Relaxed structures from a DFT study of Ti on Al's site in AlN (P63mc)

They can include metastable forms and reference structures, such as a clean host or a free molecule. Learned potentials proposed many of the starting structures, and made any amorphous part.

A periodic cell (Al31N32Ti, charge +1), relaxed in r2SCAN:
64
Lattice="7.7677 2.6908 -4.9791 -1.5535 8.0724 -4.9791 7.7677 2.6908 4.9791" pbc="T T T"
N 7.768 9.866 -8.051
N 4.659 9.867 -8.05
Al 3.106 8.963 -7.461
Al 6.214 8.97 -7.46
N 4.662 6.278 -5.561
N 7.767 6.324 -5.574
N 3.114 8.966 -5.562
N 6.212 8.978 -5.563
N 9.321 8.976 -5.564
N 10.867 11.656 -5.563
Al 4.62 4.497 -4.963
Ti 7.766 4.484 -5.007
Al 3.104 7.175 -4.971
Al 6.184 7.203 -4.962
Al 9.348 7.204 -4.962
Al 4.661 9.867 -4.973
Al 7.766 9.863 -4.973
Al 10.873 9.866 -4.969
Al 12.417 12.519 -4.962
N 1.554 4.486 -3.073
N 4.658 4.485 -3.071
N 7.766 4.486 -3.067
N 10.875 4.484 -3.072
N 3.107 7.175 -3.074
N 6.211 7.178 -3.07
N 9.32 7.175 -3.071
N 12.422 7.177 -3.074
N 4.659 9.863 -3.074
N 7.767 9.863 -3.072
N 10.873 9.866 -3.071
N 13.976 9.87 -3.073
Al 3.104 3.587 -2.483
Al 6.186 3.573 -2.467
Al 9.348 3.572 -2.466
Al 1.559 6.279 -2.483
Al 4.656 6.28 -2.479
Al 7.765 6.31 -2.467
Al 10.874 6.277 -2.48
Al 3.109 8.964 -2.482
Al 6.213 8.972 -2.482
Al 9.325 8.971 -2.482
Al 12.424 8.97 -2.484
N 1.594 0.874 -0.594
N 3.104 3.588 -0.583
N 6.214 3.592 -0.577
N 9.318 3.588 -0.575
N 4.657 6.28 -0.583
N 7.763 6.278 -0.577
N 10.866 6.274 -0.584
N 13.941 6.255 -0.595
N 6.213 8.97 -0.582
N 9.326 8.963 -0.584
Al 3.145 1.806 0.016
Al 4.656 4.492 0.005
Al 7.766 4.486 0.013
Al 10.875 4.486 0.007
Al 6.204 7.174 0.006
Al 9.321 7.174 0.006
Al 7.776 9.827 0.016
N 7.765 4.486 1.933
N 10.877 4.486 1.908
Al 6.196 3.578 2.459
Al 9.336 3.578 2.46
Al 7.765 6.298 2.459

A periodic cell (Al31N32Ti, charge -1, atomic moments summing to 1.5 μB), relaxed in r2SCAN:
64
Lattice="7.7677 2.6908 -4.9791 -1.5535 8.0724 -4.9791 7.7677 2.6908 4.9791" pbc="T T T"
N 4.656 9.864 -8.043
N 7.774 9.856 -8.037
Al 3.11 8.972 -7.451
Al 6.212 8.975 -7.458
N 4.664 6.276 -5.553
N 7.763 6.515 -5.609
N 3.148 8.967 -5.559
N 6.202 9.006 -5.566
N 9.344 8.997 -5.561
N 10.861 11.627 -5.561
Ti 7.768 4.483 -5.227
Al 0.033 7.146 -4.957
Al 3.107 7.174 -4.975
Al 6.202 7.222 -4.958
Al 9.326 7.214 -4.958
Al 4.667 9.883 -4.971
Al 7.771 9.864 -4.981
Al 10.879 9.863 -4.959
Al 12.398 12.533 -4.958
N 1.563 4.489 -3.081
N 4.646 4.485 -3.058
N 10.886 4.483 -3.058
N 3.108 7.175 -3.078
N 6.205 7.187 -3.059
N 9.321 7.18 -3.063
N 12.409 7.186 -3.088
N 7.77 9.849 -3.089
N 4.66 9.855 -3.082
N 10.873 9.867 -3.059
N 13.962 9.878 -3.088
N 7.766 4.486 -2.99
Al -0.006 3.633 -2.477
Al 3.099 3.58 -2.474
Al 6.227 3.599 -2.489
Al 9.305 3.596 -2.486
Al 1.562 6.277 -2.475
Al 4.66 6.278 -2.484
Al 7.764 6.262 -2.489
Al 10.868 6.277 -2.478
Al 3.112 8.962 -2.475
Al 6.216 8.979 -2.475
Al 9.32 8.965 -2.473
Al 12.431 8.967 -2.475
N 1.763 0.776 -0.633
N 3.099 3.582 -0.573
N 6.203 3.598 -0.565
N 9.319 3.588 -0.565
N 13.772 6.164 -0.629
N 4.655 6.28 -0.587
N 7.754 6.282 -0.565
N 10.836 6.268 -0.586
N 9.342 8.934 -0.58
N 6.215 8.977 -0.574
Al 3.149 1.779 0.023
Al 4.651 4.49 0.002
Al 7.763 4.487 0.029
Al 10.877 4.48 -0.001
Al 6.204 7.18 0.001
Al 9.31 7.16 0.009
Al 12.381 7.162 0.021
N 10.891 4.49 1.89
N 7.765 4.485 1.974
Al 6.171 3.568 2.503
Al 9.361 3.564 2.498

A periodic cell (Al31N32Ti, charge -3, atomic moments summing to 1.3 μB), relaxed in r2SCAN:
64
Lattice="7.7677 2.6908 -4.9791 -1.5535 8.0724 -4.9791 7.7677 2.6908 4.9791" pbc="T T T"
N 4.638 9.857 -7.997
N 7.79 9.733 -7.897
Al 3.062 8.985 -7.422
Al 6.193 8.951 -7.418
N 7.725 6.39 -5.604
N 4.625 6.298 -5.532
N 9.377 8.922 -5.517
N 3.063 8.986 -5.511
N 6.158 8.97 -5.54
N 10.943 11.635 -5.518
Al 7.777 9.828 -5.069
Al 4.655 4.492 -4.958
Al 6.204 7.175 -4.958
Ti 8.102 4.291 -4.894
Al 9.306 7.08 -4.927
Al 3.065 7.199 -4.939
Al -0.051 7.317 -4.869
Al 4.622 9.863 -4.941
Al 10.884 9.861 -4.929
Al 12.502 12.618 -4.927
N 7.765 9.815 -3.185
N 1.563 4.456 -3.056
N 4.637 4.489 -3.057
N 6.198 7.193 -3.057
N 12.409 7.213 -3.063
N 4.689 9.872 -3.056
N 13.939 9.864 -3.064
N 3.114 7.171 -3.036
N 9.317 7.199 -3.017
N 10.855 9.877 -3.027
N 11 4.531 -2.917
N 7.674 4.538 -2.755
Al 9.311 3.592 -2.672
Al -0.021 3.584 -2.478
Al 3.102 3.554 -2.476
Al 4.67 6.273 -2.461
Al 6.24 8.99 -2.476
Al 6.176 3.582 -2.435
Al 1.583 6.224 -2.418
Al 7.753 6.314 -2.435
Al 10.879 6.305 -2.439
Al 3.168 8.97 -2.418
Al 9.284 9 -2.442
Al 12.406 8.982 -2.448
N 1.727 0.795 -1.003
N 3.131 3.578 -0.585
N 9.347 3.571 -0.594
N 4.668 6.274 -0.562
N 10.845 6.325 -0.561
N 13.863 6.26 -0.624
N 6.233 8.953 -0.586
N 6.162 3.566 -0.539
N 7.76 6.334 -0.539
N 9.284 8.998 -0.532
Al 7.758 4.49 -0.123
Al 10.912 4.493 -0.089
Al 4.64 4.48 0.029
Al 6.207 7.195 0.029
Al 9.304 7.21 0.039
Al 2.958 1.766 0.11
N 7.726 4.508 1.805
N 10.917 4.512 1.794
Al 9.325 3.584 2.211
Al 6.207 3.607 2.501

A periodic cell (Al31N32Ti, charge -3, atomic moments summing to 2.4 μB), relaxed in r2SCAN:
64
Lattice="7.7677 2.6908 -4.9791 -1.5535 8.0724 -4.9791 7.7677 2.6908 4.9791" pbc="T T T"
N 4.63 9.841 -7.994
N 7.802 9.805 -7.976
Al 3.073 8.975 -7.417
Al 6.207 8.973 -7.444
N 7.695 6.425 -5.664
N 6.183 8.993 -5.556
N 4.613 6.305 -5.549
N 9.362 8.916 -5.525
N 3.087 8.989 -5.519
N 10.94 11.65 -5.525
Al 6.196 7.188 -4.988
Al 7.79 9.825 -5.008
Al 4.633 9.867 -4.955
Al 9.279 7.035 -4.929
Al 3.058 7.203 -4.947
Al -0.085 7.254 -4.928
Al 10.877 9.864 -4.949
Al 12.527 12.663 -4.929
Ti 7.948 4.379 -4.766
N 1.567 4.47 -3.073
N 4.658 4.488 -3.081
N 6.209 7.175 -3.081
N 12.398 7.207 -3.086
N 7.763 9.828 -3.132
N 4.679 9.861 -3.074
N 13.939 9.876 -3.085
N 10.945 4.485 -2.997
N 3.114 7.171 -3.044
N 9.326 7.215 -3.015
N 10.853 9.878 -3.045
N 7.725 4.51 -2.605
Al 3.112 3.577 -2.491
Al 9.319 3.588 -2.515
Al 4.672 6.271 -2.481
Al 10.867 6.282 -2.465
Al 6.224 8.97 -2.491
Al 12.405 8.982 -2.466
Al 6.198 3.565 -2.445
Al 1.576 6.237 -2.433
Al 7.778 6.305 -2.443
Al 3.154 8.97 -2.433
Al 9.298 8.995 -2.438
N 1.795 0.756 -0.824
N 13.816 6.267 -0.686
N 3.138 3.608 -0.616
N 9.382 3.552 -0.564
N 4.661 6.277 -0.584
N 10.837 6.292 -0.577
N 6.211 8.931 -0.616
N 6.161 3.569 -0.529
N 7.757 6.334 -0.528
N 9.293 8.975 -0.539
Al 7.774 4.48 -0.122
Al 4.641 4.491 0.012
Al 10.922 4.485 -0.029
Al 6.197 7.188 0.012
Al 9.307 7.198 0.025
Al 12.408 7.183 -0.009
Al 2.995 1.826 0.051
N 7.765 4.486 1.834
N 10.905 4.507 1.847
Al 9.341 3.575 2.376
Al 6.207 3.605 2.47
Al 7.749 6.276 2.47

A periodic cell (Al31N32Ti, charge -2, atomic moments summing to 2 μB), relaxed in r2SCAN:
64
Lattice="7.7677 2.6908 -4.9791 -1.5535 8.0724 -4.9791 7.7677 2.6908 4.9791" pbc="T T T"
N 7.771 9.839 -8.026
N 4.647 9.863 -8.043
Al 3.098 8.978 -7.433
Al 6.199 8.97 -7.449
N 4.631 6.291 -5.55
N 7.671 6.626 -5.646
N 6.162 9.038 -5.562
N 10.881 11.627 -5.558
N 3.1 8.996 -5.539
N 9.35 8.956 -5.546
Ti 7.94 4.579 -5.207
Al 4.649 4.479 -4.968
Al 9.305 7.088 -4.962
Al 3.074 7.194 -4.972
Al 6.15 7.255 -4.952
Al 7.774 9.838 -4.991
Al 4.628 9.901 -4.961
Al 10.871 9.854 -4.957
Al 12.415 12.557 -4.962
N 1.566 4.485 -3.096
N 4.648 4.488 -3.074
N 3.1 7.171 -3.071
N 6.195 7.189 -3.053
N 12.416 7.192 -3.072
N 7.765 9.841 -3.106
N 4.657 9.862 -3.069
N 10.868 9.874 -3.054
N 13.956 9.875 -3.098
N 7.75 4.473 -2.951
N 10.891 4.475 -3.04
N 9.322 7.183 -3.05
Al 0.003 3.626 -2.469
Al 3.097 3.577 -2.477
Al 6.216 3.597 -2.482
Al 9.301 3.594 -2.496
Al 1.56 6.257 -2.455
Al 4.654 6.273 -2.481
Al 7.766 6.253 -2.504
Al 10.866 6.272 -2.483
Al 3.111 8.96 -2.474
Al 6.217 8.981 -2.474
Al 9.314 8.963 -2.477
Al 12.426 8.977 -2.468
N 1.795 0.648 -0.678
N 3.173 3.628 -0.604
N 6.206 3.606 -0.561
N 9.335 3.572 -0.567
N 13.854 6.209 -0.612
N 4.66 6.291 -0.584
N 7.761 6.279 -0.569
N 10.865 6.261 -0.59
N 9.35 8.904 -0.583
N 6.21 8.96 -0.576
Al 3.017 1.829 0.02
Al 4.673 4.509 0.012
Al 7.774 4.478 0.008
Al 10.89 4.473 -0.01
Al 9.328 7.142 0.001
Al 6.208 7.174 -0.001
Al 7.803 9.781 0.031
N 7.76 4.478 1.945
N 10.895 4.489 1.875
Al 6.188 3.58 2.516
Al 9.362 3.568 2.491

A periodic cell (Al31N32Ti, atomic moments summing to 0.9 μB), relaxed in r2SCAN:
64
Lattice="7.7677 2.6908 -4.9791 -1.5535 8.0724 -4.9791 7.7677 2.6908 4.9791" pbc="T T T"
N 7.77 9.866 -8.051
N 4.657 9.867 -8.048
Al 3.11 8.968 -7.458
Al 6.214 8.978 -7.461
N 4.669 6.275 -5.556
N 7.786 6.409 -5.601
N 3.134 8.966 -5.563
N 6.213 8.986 -5.566
N 9.333 8.988 -5.567
N 10.862 11.642 -5.565
Ti 7.726 4.479 -5.081
Al 4.614 4.483 -4.96
Al 0.024 7.164 -4.97
Al 3.109 7.176 -4.973
Al 6.21 7.204 -4.967
Al 9.341 7.21 -4.964
Al 4.668 9.868 -4.97
Al 7.771 9.866 -4.979
Al 10.874 9.866 -4.966
Al 12.407 12.516 -4.962
N 1.561 4.493 -3.081
N 4.654 4.483 -3.064
N 10.874 4.483 -3.067
N 3.111 7.174 -3.077
N 6.212 7.179 -3.069
N 9.315 7.174 -3.069
N 12.412 7.18 -3.074
N 4.659 9.856 -3.074
N 7.769 9.853 -3.083
N 10.875 9.865 -3.066
N 13.969 9.877 -3.078
N 7.75 4.481 -3.007
Al -0.001 3.625 -2.505
Al 3.103 3.585 -2.48
Al 6.205 3.585 -2.46
Al 9.313 3.587 -2.478
Al 1.559 6.283 -2.485
Al 4.661 6.278 -2.481
Al 7.759 6.275 -2.472
Al 10.864 6.275 -2.48
Al 3.105 8.961 -2.482
Al 6.216 8.971 -2.481
Al 9.323 8.965 -2.481
Al 12.429 8.969 -2.478
N 1.672 0.847 -0.627
N 3.108 3.587 -0.578
N 6.207 3.59 -0.558
N 9.318 3.589 -0.568
N 13.86 6.203 -0.606
N 4.658 6.282 -0.582
N 7.759 6.283 -0.564
N 10.852 6.272 -0.586
N 6.218 8.976 -0.58
N 9.335 8.955 -0.586
Al 3.143 1.789 0.014
Al 4.655 4.492 0.009
Al 7.764 4.487 0.021
Al 10.873 4.482 0
Al 6.207 7.18 0.006
Al 9.316 7.173 0.004
N 10.888 4.49 1.895
N 7.764 4.485 1.961
Al 6.181 3.57 2.477
Al 9.353 3.57 2.474

A periodic cell (Al77N78Ti, charge +1), relaxed in r2SCAN:
156
Lattice="10.8748 2.6908 4.9791 6.2141 5.3816 -9.9581 -1.5535 8.0724 9.9581" pbc="T T T"
Al 7.795 6.263 -7.448
N 4.662 6.281 -5.564
N 7.765 6.28 -5.563
N 10.872 6.277 -5.558
Al 4.664 4.484 -4.968
Al 7.768 4.482 -4.966
Al 6.214 7.176 -4.966
Al 9.323 7.176 -4.966
Al 12.422 7.172 -4.967
N 4.661 4.487 -3.071
N 7.766 4.487 -3.068
N 6.213 7.177 -3.072
N 9.318 7.174 -3.068
N 12.427 7.174 -3.066
N 15.536 7.175 -3.074
N 7.766 9.864 -3.073
N 10.873 9.865 -3.071
N 13.98 9.866 -3.075
Al 3.112 3.591 -2.487
Al 6.214 3.587 -2.482
Al 4.661 6.28 -2.479
Al 7.765 6.28 -2.478
Al 10.871 6.278 -2.476
Al 13.977 6.275 -2.478
Al 6.214 8.968 -2.479
Al 9.32 8.969 -2.481
Al 12.42 8.968 -2.478
Al 15.509 8.954 -2.47
N 1.593 0.876 -0.598
N 3.107 3.588 -0.584
N 6.214 3.588 -0.582
N 4.661 6.279 -0.581
N 7.766 6.279 -0.579
N 10.875 6.277 -0.57
N 13.984 6.28 -0.58
N 6.215 8.97 -0.581
N 9.322 8.968 -0.582
N 12.43 8.97 -0.581
N 4.662 11.661 -0.583
N 7.775 11.654 -0.585
N 10.876 11.658 -0.582
N 13.982 11.66 -0.582
Al 3.151 1.805 0.013
Al 1.585 4.516 0.013
Al 4.667 4.489 0.009
Al 7.763 4.487 0.004
Al 10.875 4.484 0.009
Al 3.113 7.182 0.011
Al 6.213 7.177 0.01
Al 9.317 7.178 0.004
Al 12.432 7.179 0.004
Al 4.662 9.859 0.01
Al 7.771 9.86 0.009
Al 10.874 9.866 0.008
Al 13.98 9.869 0.011
Al 6.227 12.515 0.013
Al 9.327 12.553 0.009
Al 12.426 12.556 0.009
N 0.001 1.794 1.894
N 3.109 1.793 1.904
N 1.554 4.485 1.904
N 4.659 4.485 1.907
N 7.761 4.485 1.908
N 10.875 4.484 1.936
N 3.108 7.177 1.909
N 6.214 7.176 1.909
N 9.318 7.179 1.908
N 12.433 7.18 1.908
N 4.662 9.868 1.909
N 7.768 9.867 1.908
N 10.876 9.867 1.908
N 13.985 9.868 1.907
N 6.216 12.556 1.904
N 9.322 12.556 1.908
N 12.429 12.555 1.908
N 15.537 12.556 1.907
Al 3.111 3.589 2.502
Al 6.208 3.584 2.496
Al 9.303 3.576 2.454
Al 1.557 6.286 2.5
Al 4.661 6.28 2.498
Al 7.763 6.281 2.491
Al 10.875 6.3 2.454
Al 3.109 8.97 2.499
Al 6.216 8.97 2.498
Al 9.322 8.976 2.496
Al 12.431 8.978 2.496
Al 4.662 11.656 2.503
Al 7.775 11.656 2.503
Al 10.876 11.66 2.5
Al 13.982 11.661 2.499
Al 9.327 14.346 2.503
Al 12.424 14.344 2.497
N -0.001 3.586 4.393
N 3.105 3.586 4.397
N 6.204 3.584 4.396
N 9.284 3.566 4.382
N 1.554 6.276 4.397
N 4.66 6.278 4.397
N 7.768 6.278 4.395
N 10.876 6.321 4.382
N 3.109 8.969 4.398
N 6.215 8.97 4.397
N 9.319 8.979 4.397
N 12.432 8.979 4.397
N 4.661 11.661 4.398
N 7.767 11.663 4.4
N 10.873 11.66 4.401
N 13.983 11.662 4.398
N 12.421 14.344 4.399
Ti 10.876 4.484 4.94
Al 1.556 4.484 4.989
Al 4.653 4.487 4.989
Al 7.725 4.495 4.992
Al 3.107 7.175 4.987
Al 6.206 7.179 4.988
Al 9.29 7.206 4.992
Al 1.561 9.867 4.983
Al 4.662 9.866 4.988
Al 7.762 9.873 4.991
Al 10.875 9.872 4.99
Al 12.425 12.549 4.991
Al 9.32 12.556 4.994
Al 13.972 15.206 4.993
N 0.002 7.17 6.886
N 3.108 7.175 6.887
N 6.215 7.175 6.886
N 9.32 7.176 6.883
N 1.56 9.869 6.886
N 4.662 9.867 6.887
N 7.768 9.868 6.891
N 10.875 9.867 6.891
N 9.32 12.557 6.896
N 12.428 12.557 6.892
Al 0.02 8.959 7.433
Al 1.56 6.273 7.473
Al 4.661 6.277 7.477
Al 7.762 6.281 7.481
Al 10.875 6.309 7.487
Al 3.116 8.966 7.474
Al 6.214 8.97 7.476
Al 9.32 8.976 7.48
Al 7.765 11.662 7.482
Al 10.874 11.661 7.482
N 3.118 8.966 9.374
N 6.216 8.967 9.376
N 9.322 8.967 9.377
N 7.769 11.66 9.388
N 10.875 11.66 9.388
Al 9.318 7.174 9.968
Al 4.669 9.867 9.966
Al 7.767 9.861 9.962
Al 10.877 9.861 9.962
N 4.661 9.864 11.866
N 7.767 9.859 11.866
Al 9.323 8.964 12.45

A periodic cell (Al77N78Ti, charge -1, atomic moments summing to 1.5 μB), relaxed in r2SCAN:
156
Lattice="10.8748 2.6908 4.9791 6.2141 5.3816 -9.9581 -1.5535 8.0724 9.9581" pbc="T T T"
Al 7.755 6.29 -7.474
N 4.647 6.272 -5.556
N 7.776 6.276 -5.553
N 10.872 6.275 -5.555
Al 4.655 4.487 -4.972
Al 7.765 4.493 -4.969
Al 6.211 7.181 -5.005
Al 9.319 7.175 -4.971
Al 12.424 7.175 -4.97
N 4.663 4.484 -3.07
N 7.771 4.483 -3.065
N 6.215 7.178 -3.088
N 9.327 7.174 -3.067
N 12.425 7.174 -3.065
N 15.53 7.163 -3.062
N 7.77 9.863 -3.073
N 10.867 9.871 -3.067
N 13.966 9.869 -3.061
Al 3.104 3.586 -2.478
Al 6.215 3.588 -2.481
Al 4.665 6.281 -2.491
Al 7.765 6.283 -2.493
Al 10.876 6.274 -2.473
Al 13.981 6.277 -2.481
Al 6.214 8.969 -2.489
Al 9.32 8.968 -2.48
Al 12.423 8.972 -2.479
Al 15.547 8.978 -2.497
N 3.11 3.589 -0.577
N 6.219 3.587 -0.583
N 4.668 6.281 -0.585
N 7.767 6.281 -0.594
N 10.878 6.268 -0.569
N 13.98 6.276 -0.587
N 6.216 8.966 -0.583
N 9.328 8.958 -0.584
N 12.425 8.969 -0.582
N 7.797 11.62 -0.577
N 4.665 11.665 -0.575
N 10.882 11.654 -0.576
N 13.982 11.662 -0.577
Al 3.156 1.782 0.022
Al 1.564 4.529 0.018
Al 4.663 4.485 0.006
Al 7.766 4.491 0.003
Al 3.123 7.191 0.009
Al 6.218 7.174 0.008
Al 9.321 7.17 0.003
Al 12.434 7.177 0.005
Al 7.778 9.848 0.011
Al 4.666 9.874 0.009
Al 10.875 9.86 0.012
Al 13.982 9.865 0.007
Al 6.251 12.53 0.021
Al 9.328 12.556 0.01
Al 12.432 12.556 0.012
Al 10.878 4.484 0.058
N 3.123 1.798 1.921
N 1.559 4.499 1.916
N 4.657 4.492 1.906
N 7.75 4.494 1.89
N 3.113 7.182 1.909
N 6.213 7.177 1.91
N 9.306 7.184 1.89
N 12.444 7.187 1.891
N 4.662 9.866 1.91
N 7.764 9.864 1.91
N 10.873 9.861 1.913
N 13.986 9.872 1.908
N 6.218 12.547 1.92
N 9.322 12.557 1.913
N 12.426 12.55 1.91
N 15.535 12.561 1.912
N -0.001 1.796 1.99
N 10.877 4.484 1.984
Al 3.102 3.59 2.499
Al 6.207 3.594 2.506
Al 9.28 3.565 2.507
Al 1.557 6.283 2.5
Al 4.66 6.281 2.503
Al 7.772 6.277 2.503
Al 10.877 6.326 2.506
Al 3.109 8.972 2.5
Al 6.213 8.97 2.503
Al 9.315 8.969 2.508
Al 12.436 8.973 2.503
Al 4.66 11.665 2.499
Al 7.767 11.661 2.504
Al 10.872 11.656 2.501
Al 13.984 11.663 2.501
Al 12.432 14.343 2.51
Al 9.326 14.353 2.505
N 10.874 6.514 4.349
N 9.115 3.472 4.35
N -0.006 3.606 4.401
N 3.092 3.589 4.401
N 6.161 3.588 4.402
N 1.558 6.285 4.398
N 4.654 6.285 4.403
N 7.762 6.279 4.403
N 3.108 8.973 4.396
N 6.21 8.973 4.404
N 9.294 9.008 4.403
N 12.452 9.014 4.4
N 4.659 11.662 4.403
N 7.761 11.669 4.404
N 10.866 11.654 4.399
N 13.988 11.671 4.402
N 12.403 14.309 4.405
Ti 10.876 4.484 4.75
Al 1.543 4.489 4.985
Al 4.635 4.489 4.992
Al 7.721 4.472 4.998
Al 3.104 7.183 4.993
Al 6.212 7.176 4.992
Al 9.309 7.216 4.997
Al 1.556 9.87 4.985
Al 4.657 9.87 4.988
Al 7.756 9.884 4.996
Al 10.871 9.864 4.988
Al 12.418 12.538 4.994
Al 9.318 12.556 4.991
Al 13.95 15.219 4.998
N 0.006 7.158 6.872
N 3.107 7.18 6.893
N 6.21 7.179 6.891
N 9.309 7.186 6.894
N 1.574 9.874 6.871
N 4.668 9.869 6.884
N 7.765 9.875 6.896
N 10.874 9.868 6.892
N 12.423 12.549 6.895
N 9.321 12.556 6.891
Al 1.556 6.272 7.485
Al 4.66 6.28 7.485
Al 7.768 6.278 7.479
Al 10.872 6.266 7.461
Al 0.045 8.946 7.488
Al 3.115 8.976 7.487
Al 6.216 8.971 7.481
Al 9.32 8.969 7.479
Al 7.771 11.665 7.49
Al 10.869 11.658 7.488
N 0.209 8.855 9.331
N 3.163 8.969 9.382
N 6.229 8.968 9.377
N 9.325 8.973 9.373
N 7.775 11.665 9.393
N 10.87 11.662 9.391
Al 9.321 7.181 9.967
Al 4.688 9.869 9.976
Al 7.777 9.863 9.966
Al 10.876 9.861 9.966
N 7.768 9.849 11.852
N 4.671 9.87 11.876
Al 9.324 8.977 12.461

A periodic cell (Al77N78Ti, atomic moments summing to 0.9 μB), relaxed in r2SCAN:
156
Lattice="10.8748 2.6908 4.9791 6.2141 5.3816 -9.9581 -1.5535 8.0724 9.9581" pbc="T T T"
Al 7.762 6.277 -7.462
N 4.651 6.274 -5.551
N 7.771 6.277 -5.555
N 10.87 6.275 -5.556
Al 4.66 4.483 -4.967
Al 7.768 4.488 -4.966
Al 6.213 7.178 -4.984
Al 9.319 7.175 -4.968
Al 12.42 7.171 -4.967
N 4.665 4.486 -3.068
N 7.77 4.485 -3.065
N 6.215 7.178 -3.078
N 9.323 7.175 -3.065
N 12.425 7.174 -3.064
N 15.53 7.167 -3.066
N 7.769 9.864 -3.072
N 10.87 9.868 -3.069
N 13.97 9.865 -3.068
Al 3.112 3.59 -2.482
Al 6.217 3.587 -2.48
Al 4.664 6.281 -2.484
Al 7.765 6.281 -2.485
Al 10.873 6.275 -2.472
Al 13.978 6.274 -2.477
Al 6.215 8.97 -2.484
Al 9.32 8.969 -2.48
Al 12.42 8.969 -2.477
Al 15.523 8.964 -2.469
N 1.674 0.85 -0.622
N 3.114 3.591 -0.58
N 6.219 3.588 -0.581
N 4.666 6.282 -0.583
N 7.768 6.28 -0.585
N 10.877 6.272 -0.567
N 13.983 6.278 -0.582
N 6.217 8.97 -0.583
N 9.325 8.966 -0.582
N 12.427 8.97 -0.58
N 7.783 11.644 -0.583
N 4.665 11.667 -0.579
N 10.879 11.657 -0.579
N 13.983 11.66 -0.58
Al 3.149 1.793 0.016
Al 1.579 4.522 0.016
Al 4.667 4.488 0.007
Al 7.766 4.489 0.005
Al 10.878 4.484 0.036
Al 3.12 7.188 0.01
Al 6.217 7.178 0.008
Al 9.319 7.177 0.004
Al 12.435 7.179 0.005
Al 4.667 9.87 0.01
Al 7.773 9.86 0.008
Al 10.875 9.865 0.011
Al 13.979 9.867 0.012
Al 6.24 12.544 0.011
Al 9.328 12.557 0.009
Al 12.43 12.555 0.01
N 3.109 1.796 1.913
N 1.554 4.489 1.912
N 4.658 4.488 1.907
N 7.757 4.488 1.903
N 3.111 7.178 1.909
N 6.215 7.177 1.909
N 9.313 7.182 1.899
N 12.442 7.186 1.898
N 4.663 9.868 1.909
N 7.766 9.868 1.907
N 10.875 9.865 1.911
N 13.986 9.872 1.91
N 6.215 12.555 1.908
N 9.321 12.558 1.91
N 12.427 12.553 1.91
N 15.535 12.559 1.911
N -0.017 1.789 1.961
N 10.875 4.484 1.966
Al 3.105 3.589 2.501
Al 6.205 3.588 2.501
Al 9.29 3.569 2.48
Al 1.557 6.281 2.5
Al 4.662 6.28 2.5
Al 7.768 6.28 2.496
Al 10.879 6.318 2.478
Al 3.11 8.97 2.499
Al 6.216 8.972 2.5
Al 9.318 8.975 2.5
Al 12.435 8.977 2.501
Al 4.662 11.662 2.501
Al 7.768 11.662 2.501
Al 10.872 11.659 2.5
Al 13.983 11.663 2.501
Al 12.425 14.343 2.504
Al 9.321 14.35 2.503
N 9.203 3.515 4.376
N -0.003 3.597 4.401
N 3.099 3.587 4.4
N 6.184 3.584 4.4
N 1.558 6.281 4.397
N 4.66 6.28 4.4
N 7.771 6.277 4.398
N 10.896 6.407 4.359
N 3.111 8.971 4.396
N 6.215 8.971 4.4
N 9.311 8.989 4.398
N 12.444 8.998 4.399
N 4.661 11.662 4.401
N 7.764 11.665 4.401
N 10.869 11.658 4.4
N 13.986 11.669 4.402
N 12.41 14.327 4.403
Ti 10.842 4.476 4.872
Al 1.55 4.486 4.987
Al 4.644 4.487 4.991
Al 7.72 4.483 4.996
Al 3.108 7.179 4.989
Al 6.213 7.178 4.989
Al 9.316 7.204 4.988
Al 1.561 9.869 4.984
Al 4.662 9.868 4.987
Al 7.763 9.876 4.992
Al 10.875 9.868 4.989
Al 12.421 12.543 4.994
Al 9.318 12.556 4.993
Al 13.96 15.204 4.999
N 0.004 7.164 6.878
N 3.109 7.178 6.889
N 6.214 7.176 6.888
N 9.316 7.18 6.883
N 1.57 9.873 6.876
N 4.668 9.868 6.885
N 7.769 9.871 6.893
N 10.875 9.866 6.891
N 9.321 12.556 6.895
N 12.425 12.552 6.895
Al 1.559 6.273 7.478
Al 4.661 6.279 7.48
Al 7.767 6.278 7.478
Al 10.867 6.279 7.476
Al 0.037 8.952 7.46
Al 3.118 8.972 7.479
Al 6.217 8.97 7.479
Al 9.321 8.969 7.478
Al 7.769 11.662 7.487
Al 10.872 11.658 7.486
N 3.14 8.97 9.378
N 6.224 8.967 9.377
N 9.324 8.969 9.375
N 7.774 11.662 9.394
N 10.873 11.661 9.391
Al 9.321 7.176 9.969
Al 4.678 9.868 9.971
Al 7.773 9.86 9.965
Al 10.878 9.86 9.963
N 4.663 9.867 11.872
N 7.766 9.855 11.862
Al 9.324 8.97 12.456
